Monoclinic CsZnSbBr4Cl2 from first principles

This crystal was derived from CsCaSbCl6 (P312) by replacing Ca by Zn, then replacing 66.7% of the Cl by Br in an ordered pattern.

Our DFT code relaxed the cell in r2SCAN, with our DFT code's soft PAW datasets, plane waves to 500 eV, Gaussian smearing of 0.02 eV. That geometry also served for the hybrid HSE06 (our DFT code). A copy was also relaxed with PBEsol (our DFT code).

Computing times, on virtual CPUs of a shared AMD EPYC server
Method | k-points | One run
r2SCAN (our DFT code) | 5×5×4 | 2.1 min on 1 CPU
PBEsol (our DFT code) | 5×5×4 | 81 s on 1 CPU
r2SCAN+D3(BJ) (our DFT code) | 5×5×4 | 73 s on 1 CPU
SCAN+rVV10 (VASP) | 5×5×4 | not given
DD-r2SCANH (VASP) | 3×3×2 | not given
HSE06 (our DFT code) | 3×3×2 | 79 s on 1 CPU
One run is the wall time to compute the 9-atom cell from scratch, at fixed geometry with those k-points, plus any analysis of its bands, orbitals and charges, which differs between methods. One run of DD-r2SCANH (VASP) leaves out the run for its permittivity.

Spin-orbit coupling is left out of the properties listed below, though the crystal holds Sb. The formation energy's elemental references include the Br2 molecule.

The crystal is monoclinic (C2). Its primitive cell in JSON:
{"lattice_angstrom": [[6.9877, -0.1386, 0.137], [-3.6139, 5.9822, 0.137], [0.1552, 0.2688, 8.0664]], "species": ["Br", "Br", "Br", "Br", "Cl", "Cl", "Zn", "Sb", "Cs"], "fractional": [[0.3387, 0.9538, 0.7039], [0.6093, 0.6219, 0.698], [0.0462, 0.6613, 0.2961], [0.3781, 0.3907, 0.302], [0.0076, 0.3606, 0.666], [0.6394, 0.9924, 0.334], [0.3369, 0.6631, 0.5], [0.6678, 0.3322, 0.5], [0.9761, 0.0239, 0.0]]}

Property | Method and value
Band gap (eV) | r2SCAN gives 3.34, HSE06 gives 3.81, PBEsol gives 2.99
Formation energy (eV/atom) | r2SCAN gives −1.274, PBEsol gives −1.153
Volume per atom (Å³) | r2SCAN gives 36.96, PBEsol gives 35.83
Bulk modulus (GPa) | PBEsol gives 14

In r2SCAN the gap is indirect; the valence edge is mainly Br p. The hybrid DD-r2SCANH in the program VASP disagrees on the band gap, giving 4.99 eV.

At 0 K, r2SCAN finds a vibration that is very soft or unstable.